Relaxed structures: La8GeTe4S3

One point defect at a time was put into La8GeTe4S3: Te vacancy (site 1 of 2); La vacancy (next to 1 Ge, 2 S and 3 Te); Te interstitial. The perfect cell has 32 atoms. Its lattice was held, and the atoms relaxed.

A neutral Te vacancy (site 1 of 2) in La8GeTe4S3 (R-3m), 32-atom cell, relaxed in r2SCAN:
{"group": "R-3m", "cell": {"a": 8.723, "c": 44.405}, "sites": [["Ge", "6c", 0, 0, 0.2479], ["La", "6c", 0, 0, 0.1193], ["La", "6c", 0, 0, 0.3821], ["La", "18h", 0.0006, 0.5003, 0.3809], ["La", "18h", 0.0083, 0.5041, 0.1203], ["S", "18h", 0.0023, 0.5011, 0.7503], ["Te", "3a", 0, 0, 0], ["Te", "9d", 0, 0.5, 0.5], ["Te", "9e", 0, 0.5, 0]]}

A neutral Te vacancy (site 1 of 2) in La8GeTe4S3 (R-3m), 32-atom cell, relaxed in PBEsol:
{"group": "R-3m", "cell": {"a": 8.575, "c": 43.819}, "sites": [["Ge", "6c", 0, 0, 0.2525], ["La", "6c", 0, 0, 0.1182], ["La", "6c", 0, 0, 0.3807], ["La", "18h", 0.0018, 0.5009, 0.1192], ["La", "18h", 0.0102, 0.5051, 0.6207], ["S", "18h", 0.0008, 0.5004, 0.2504], ["Te", "3b", 0, 0, 0.5], ["Te", "9d", 0, 0.5, 0.5], ["Te", "9e", 0, 0.5, 0]]}

A neutral La vacancy (next to 1 Ge, 2 S and 3 Te) in La8GeTe4S3 (R-3m), 32-atom cell, relaxed in r2SCAN:
31
Lattice="-8.7234 0 0 -4.3617 -7.5547 0 0 5.0365 14.8018" pbc="T T T"
Ge -8.686 -0.022 0.01
S -6.538 -3.665 0.052
S -4.456 -0.061 0.052
La -8.703 -5.048 1.537
La -4.387 -5.045 1.561
La -2.186 -1.233 1.561
La -6.582 -1.236 1.689
Te -6.548 -6.293 3.676
Te -10.9 -6.249 3.701
Te -8.761 -2.545 3.701
Te -4.342 -2.529 3.679
La -10.917 -3.77 5.821
La -6.528 -3.776 5.783
La -8.722 -0.001 5.802
La -4.355 -0.013 5.783
S -10.896 -1.251 7.417
S -6.542 -1.259 7.394
S -8.726 2.507 7.417
Ge -4.348 2.51 7.408
La -8.698 -2.507 9.042
La -4.375 -2.511 9.01
La -6.539 1.232 9.042
La -2.161 1.248 9.079
Te -10.898 -3.781 11.078
Te -6.531 -3.741 11.114
Te -8.659 -0.037 11.143
Te -4.388 -0.029 11.114
La -10.898 -1.272 13.139
La -8.709 2.519 13.139
La -4.359 2.517 13.147
S -2.181 1.259 14.748

A neutral La vacancy (next to 1 Ge, 2 S and 3 Te) in La8GeTe4S3 (R-3m), 32-atom cell, relaxed in PBEsol:
31
Lattice="-8.5753 0 0 -4.2876 -7.4264 0 0 4.9509 14.6062" pbc="T T T"
S -6.43 -3.613 0.038
S -4.374 -0.051 0.038
La -8.557 -4.961 1.514
La -4.311 -4.934 1.552
La -2.17 -1.226 1.552
La -6.467 -1.217 1.661
Te -6.435 -6.187 3.628
Te -4.275 -2.483 3.63
Te -10.716 -6.142 3.651
Te -8.614 -2.501 3.651
La -10.742 -3.7 5.734
La -6.406 -3.707 5.695
La -8.574 -0.001 5.723
La -4.28 -0.025 5.695
S -10.713 -1.227 7.321
S -6.429 -1.239 7.294
S -8.582 2.464 7.321
Ge -4.267 2.464 7.314
La -8.553 -2.451 8.927
La -4.297 -2.47 8.891
La -6.441 1.206 8.927
La -2.105 1.216 8.98
Te -10.712 -3.717 10.931
Te -6.419 -3.656 10.979
Te -8.477 -0.057 11.017
Te -4.331 -0.04 10.979
La -10.698 -1.239 12.959
La -8.563 2.458 12.959
La -4.284 2.473 12.979
S -2.143 1.237 14.555
Ge -8.562 4.943 14.596

A neutral Te interstitial in La8GeTe4S3 (R-3m), 32-atom cell, relaxed in r2SCAN:
33
Lattice="-8.7234 0 0 -4.3617 -7.5547 0 0 5.0365 14.8018" pbc="T T T"
S -2.187 -3.724 0.07
S -4.318 -0.032 0.07
Ge -0.046 -0.027 0.079
Te -6.552 -3.783 0.432
La -2.182 -1.26 1.737
La -8.919 -5.15 1.825
La -4.184 -5.14 1.827
La -6.543 -1.054 1.827
Te -8.727 -2.526 3.8
Te -4.376 -2.526 3.779
Te -2.189 1.26 3.8
Te -6.553 1.253 4.003
La -6.54 -3.776 5.862
La -10.93 -3.731 5.883
La -8.763 -0.023 5.902
La -4.335 -0.046 5.883
S -10.898 -1.255 7.446
S -6.553 -1.199 7.475
S -8.677 2.479 7.475
Ge -4.405 2.493 7.459
La -8.711 -2.512 9.008
La -4.369 -2.522 8.952
La -2.17 1.266 9.008
La -6.519 1.273 9.315
Te -10.921 -3.45 11.032
Te -4.087 -0.178 11.032
Te -8.975 -0.145 11.043
Te -6.534 -3.773 11.079
S -6.516 1.275 12.157
La -6.543 -1.272 13.133
La -8.735 2.524 13.133
La -4.341 2.53 13.143
La -10.884 -1.248 13.36

A neutral Te interstitial in La8GeTe4S3 (R-3m), 32-atom cell, relaxed in PBEsol:
33
Lattice="-8.5753 0 0 -4.2876 -7.4264 0 0 4.9509 14.6062" pbc="T T T"
S -2.147 -3.674 0.082
S -4.255 -0.023 0.082
Ge -0.037 -0.021 0.093
Te -6.441 -3.719 0.381
La -2.163 -1.249 1.727
La -8.752 -5.053 1.803
La -4.126 -5.027 1.816
La -6.416 -1.06 1.816
Te -8.574 -2.482 3.747
Te -4.305 -2.486 3.736
Te -2.149 1.243 3.747
Te -6.438 1.234 3.942
La -10.751 -3.662 5.793
La -6.42 -3.707 5.777
La -4.259 -0.053 5.793
La -8.61 -0.02 5.823
S -10.715 -1.235 7.353
S -6.435 -1.184 7.369
S -8.53 2.446 7.369
Ge -4.33 2.451 7.356
La -4.292 -2.478 8.842
La -8.565 -2.451 8.895
La -2.118 1.235 8.895
La -6.427 1.24 9.168
Te -6.425 -3.71 10.915
Te -10.734 -3.4 10.903
Te -4.024 -0.17 10.903
Te -8.819 -0.141 10.915
S -6.408 1.251 11.98
La -6.447 -1.269 12.958
La -8.611 2.478 12.958
La -4.248 2.498 12.98
La -10.691 -1.221 13.177
